Relaxed structures: Nb2Ir2GaBi

In Nb2Ir2GaBi, a fraction x of the Bi atoms was replaced by Sb. Every composition used one cell of 12 atoms with 2 of these sites, and the atoms and the lattice relaxed.

Nb2Ir2GaBi (I-42d), relaxed in PBE0:
{"group": "I-42d", "cell": {"a": 6.145, "c": 12.262}, "sites": [["Bi", "4b", 0, 0, 0.5], ["Ga", "4a", 0, 0, 0], ["Ir", "8d", 0.237, 0.75, 0.125], ["Nb", "8c", 0, 0, 0.2431]]}

Nb4Ir4Ga2BiSb (I-4), relaxed in PBEsol:
{"group": "I-4", "cell": {"a": 6.107, "c": 12.188}, "sites": [["Bi", "2b", 0, 0, 0.5], ["Ga", "2a", 0, 0, 0], ["Ga", "2c", 0, 0.5, 0.25], ["Ir", "8g", 0.2405, 0.7545, 0.1265], ["Nb", "4e", 0, 0, 0.2443], ["Nb", "4f", 0, 0.5, 0.0054], ["Sb", "2d", 0, 0.5, 0.75]]}

Nb4Ir4Ga2BiSb (I-4), relaxed in r2SCAN:
{"group": "I-4", "cell": {"a": 6.14, "c": 12.255}, "sites": [["Bi", "2b", 0, 0, 0.5], ["Ga", "2a", 0, 0, 0], ["Ga", "2c", 0, 0.5, 0.25], ["Ir", "8g", 0.2407, 0.7545, 0.1265], ["Nb", "4e", 0, 0, 0.2438], ["Nb", "4f", 0, 0.5, 0.0058], ["Sb", "2d", 0, 0.5, 0.75]]}

Nb4Ir4Ga2BiSb (I-4), relaxed in r2SCAN+rVV10:
{"group": "I-4", "cell": {"a": 6.123, "c": 12.219}, "sites": [["Bi", "2b", 0, 0, 0.5], ["Ga", "2a", 0, 0, 0], ["Ga", "2c", 0, 0.5, 0.25], ["Ir", "8g", 0.2409, 0.7545, 0.1264], ["Nb", "4e", 0, 0, 0.244], ["Nb", "4f", 0, 0.5, 0.0057], ["Sb", "2d", 0, 0.5, 0.75]]}

Nb4Ir4Ga2BiSb (I-4), relaxed in PBE0:
{"group": "I-4", "cell": {"a": 6.113, "c": 12.209}, "sites": [["Bi", "2b", 0, 0, 0.5], ["Ga", "2a", 0, 0, 0], ["Ga", "2c", 0, 0.5, 0.25], ["Ir", "8g", 0.2423, 0.7544, 0.1264], ["Nb", "4e", 0, 0, 0.2437], ["Nb", "4f", 0, 0.5, 0.0058], ["Sb", "2d", 0, 0.5, 0.75]]}

Nb2Ir2GaSb (I-42d), relaxed in PBEsol:
{"group": "I-42d", "cell": {"a": 6.075, "c": 12.134}, "sites": [["Ga", "4a", 0, 0, 0], ["Ir", "8d", 0.2456, 0.75, 0.125], ["Nb", "8c", 0, 0, 0.245], ["Sb", "4b", 0, 0, 0.5]]}

Nb2Ir2GaSb (I-42d), relaxed in r2SCAN:
{"group": "I-42d", "cell": {"a": 6.107, "c": 12.199}, "sites": [["Ga", "4a", 0, 0, 0], ["Ir", "8d", 0.2458, 0.75, 0.125], ["Nb", "8c", 0, 0, 0.2446], ["Sb", "4b", 0, 0, 0.5]]}

Nb2Ir2GaSb (I-42d), relaxed in r2SCAN+rVV10:
{"group": "I-42d", "cell": {"a": 6.091, "c": 12.165}, "sites": [["Ga", "4a", 0, 0, 0], ["Ir", "8d", 0.2459, 0.75, 0.125], ["Nb", "8c", 0, 0, 0.2447], ["Sb", "4b", 0, 0, 0.5]]}

Nb2Ir2GaSb (I-42d), relaxed in PBE0:
{"group": "I-42d", "cell": {"a": 6.082, "c": 12.154}, "sites": [["Ga", "4a", 0, 0, 0], ["Ir", "8d", 0.2472, 0.75, 0.125], ["Nb", "8c", 0, 0, 0.2445], ["Sb", "4b", 0, 0, 0.5]]}
